Relaxed structures: Y3Co2Sn3

Biaxial strain was applied to Y3Co2Sn3 in the (001) plane. Positive strain is tensile. Indices refer to the conventional cell of the ordered crystal (C2/m). The atoms and the rest of the lattice relaxed, so that the only stress is the imposed one.

Y3Co2Sn3 (C2/m), relaxed in PBEsol (VASP):
{"group": "C2/m", "cell": {"a": 16.252, "b": 4.325, "c": 4.977, "beta": 99.89}, "sites": [["Co", "4i", 0.2197, 0, 0.1127], ["Sn", "2d", 0, 0.5, 0.5], ["Sn", "4i", 0.141, 0.5, 0.0726], ["Y", "2a", 0, 0, 0], ["Y", "4i", 0.1687, 0, 0.5885]]}

Y3Co2Sn3 (C2/m), -0.75% biaxial strain in the (001) plane, relaxed in r2SCAN (VASP):
{"group": "C2/m", "cell": {"a": 16.353, "b": 4.322, "c": 5.068, "beta": 99.89}, "sites": [["Co", "4i", 0.2196, 0, 0.1125], ["Sn", "2d", 0, 0.5, 0.5], ["Sn", "4i", 0.1422, 0.5, 0.0728], ["Y", "2a", 0, 0, 0], ["Y", "4i", 0.1683, 0, 0.5881]]}

Y3Co2Sn3 (C2/m), -0.75% biaxial strain in the (001) plane, relaxed in PBEsol (VASP):
{"group": "C2/m", "cell": {"a": 16.13, "b": 4.293, "c": 5.001, "beta": 99.77}, "sites": [["Co", "4i", 0.22, 0, 0.1128], ["Sn", "2d", 0, 0.5, 0.5], ["Sn", "4i", 0.1405, 0.5, 0.0741], ["Y", "2a", 0, 0, 0], ["Y", "4i", 0.1684, 0, 0.5888]]}

Y3Co2Sn3 (C2/m), -1.5% biaxial strain in the (001) plane, relaxed in r2SCAN (VASP):
{"group": "C2/m", "cell": {"a": 16.23, "b": 4.289, "c": 5.095, "beta": 99.75}, "sites": [["Co", "4i", 0.22, 0, 0.1125], ["Sn", "2d", 0, 0.5, 0.5], ["Sn", "4i", 0.1417, 0.5, 0.075], ["Y", "2a", 0, 0, 0], ["Y", "4i", 0.168, 0, 0.5885]]}

Y3Co2Sn3 (C2/m), -1.5% biaxial strain in the (001) plane, relaxed in PBEsol (VASP):
{"group": "C2/m", "cell": {"a": 16.008, "b": 4.261, "c": 5.027, "beta": 99.63}, "sites": [["Co", "4i", 0.2204, 0, 0.113], ["Sn", "2d", 0, 0.5, 0.5], ["Sn", "4i", 0.14, 0.5, 0.0762], ["Y", "2a", 0, 0, 0], ["Y", "4i", 0.168, 0, 0.5893]]}

Y3Co2Sn3 (C2/m), -2.25% biaxial strain in the (001) plane, relaxed in r2SCAN (VASP):
{"group": "C2/m", "cell": {"a": 16.106, "b": 4.257, "c": 5.122, "beta": 99.57}, "sites": [["Co", "4i", 0.2204, 0, 0.1124], ["Sn", "2d", 0, 0.5, 0.5], ["Sn", "4i", 0.1413, 0.5, 0.078], ["Y", "2a", 0, 0, 0], ["Y", "4i", 0.1676, 0, 0.5892]]}

Y3Co2Sn3 (C2/m), -2.25% biaxial strain in the (001) plane, relaxed in PBEsol (VASP):
{"group": "C2/m", "cell": {"a": 15.885, "b": 4.228, "c": 5.054, "beta": 99.45}, "sites": [["Co", "4i", 0.2209, 0, 0.1131], ["Sn", "2d", 0, 0.5, 0.5], ["Sn", "4i", 0.1396, 0.5, 0.0791], ["Y", "2a", 0, 0, 0], ["Y", "4i", 0.1677, 0, 0.59]]}

Y3Co2Sn3 (C2/m), -2.25% biaxial strain in the (001) plane, other dimensions held, relaxed in r2SCAN (VASP):
{"group": "C2/m", "cell": {"a": 16.106, "b": 4.257, "c": 5.039, "beta": 99.8}, "sites": [["Co", "4i", 0.2204, 0, 0.1135], ["Sn", "2d", 0, 0.5, 0.5], ["Sn", "4i", 0.1411, 0.5, 0.0766], ["Y", "2a", 0, 0, 0], ["Y", "4i", 0.1674, 0, 0.5888]]}

Y3Co2Sn3 (C2/m), -2.25% biaxial strain in the (001) plane, other dimensions held, relaxed in PBEsol (VASP):
{"group": "C2/m", "cell": {"a": 15.886, "b": 4.228, "c": 4.974, "beta": 99.67}, "sites": [["Co", "4i", 0.221, 0, 0.1144], ["Sn", "2d", 0, 0.5, 0.5], ["Sn", "4i", 0.1395, 0.5, 0.0783], ["Y", "2a", 0, 0, 0], ["Y", "4i", 0.1673, 0, 0.5897]]}
